Trigonal MgCdCuZn3O6 from first principles

MgCdCuZn3O6 was derived from MgCd2Zn3O6 (P31m; itself made from ZnO by substitution) by replacing 50% of the Cd by Cu in an ordered pattern.

Our DFT code relaxed the cell in r2SCAN, with our DFT code's soft PAW datasets, plane waves to 500 eV, Gaussian smearing of 0.1 eV. A copy was also relaxed with PBEsol (our DFT code).

Computing times, on virtual CPUs of a shared AMD EPYC server
Method | k-points | One run
r2SCAN (our DFT code) | 7×7×6 | 2.8 min on 1 CPU
r2SCAN (VASP) | 7×7×6 | not given
PBEsol (our DFT code) | 7×7×6 | 1.9 min on 1 CPU
MVS (VASP) | 7×7×6 | not given
r2SCAN+D3(BJ) (our DFT code) | 7×7×6 | 1.8 min on 1 CPU
PBEsol+DMFT (w2dynamics) | 6×8×8 | not given
One run is the wall time to compute the 12-atom cell from scratch, at fixed geometry with those k-points, plus any analysis of its bands, orbitals and charges, which differs between methods. DMFT's k-points and times are for primitive cells, which can have fewer atoms, and one run covers its bands and all the iterations of its loop.

r2SCAN tends to overstate a metal's moments. r2SCAN often misses the gap of magnetic compounds like this one. Bulk MgCdCuZn3O6 was computed with parallel spins. At its relaxed geometry under PBEsol, the lower of two antiparallel starts ends about 20 meV per magnetic atom higher, and no other order was tried.

data_MgCdCuZn3O6
_symmetry_space_group_name_H-M 'P3'
_symmetry_Int_Tables_number 143
_cell_length_a 5.678
_cell_length_b 5.678
_cell_length_c 5.337
_cell_angle_alpha 90
_cell_angle_beta 90
_cell_angle_gamma 120
loop_
_atom_site_label
_atom_site_fract_x
_atom_site_fract_y
_atom_site_fract_z
O1 0.3027 0.3334 0.8693
O2 0.3333 0.6667 0.3791
O3 0.6667 0.3333 0.415
O4 0 0 0.3719
Mg1 0 0 0.0023
Zn1 0.3249 0.3342 0.5016
Cu1 0.3333 0.6667 0.0031
Cd1 0.6667 0.3333 0.9977

At 0 K, the machine-learned potential SevenNet-0 finds no imaginary vibration in a supercell of 24 atoms. Its r2SCAN energy of mixing from MgCd2Zn3O6 and MgCu2Zn3O6 in the P31m structure is +15 meV/atom.

Property | Method and value
Formation energy (eV/atom) | r2SCAN gives −1.529, PBEsol gives −1.363
Spin moment per atom (μB) | r2SCAN gives 0.08, PBEsol gives 0.08
Volume per atom (Å³) | r2SCAN gives 12.42, PBEsol gives 12.37

It has no band gap in r2SCAN, and the states at the Fermi level are mainly Cu d and O p. The hybrid HSE12s in our DFT code has no result, as its electronic state failed the program's own checks. The hybrid HSE06 in our DFT code has no result, as its electronic state failed the program's own checks. Dynamical mean-field theory (PBEsol+DMFT in w2dynamics; U = 9.4 eV and J = 0.98 eV on Cu d; a static U of 8 eV on O p) describes the paramagnet at 600 K. Such results depend on U and J, and a gap is typically 0.6 eV off. The paramagnet is an insulator, whose gap is set by a wide band with few states. It has a gap of about 2.8 eV and unscreened d moments of up to 0.9 μB.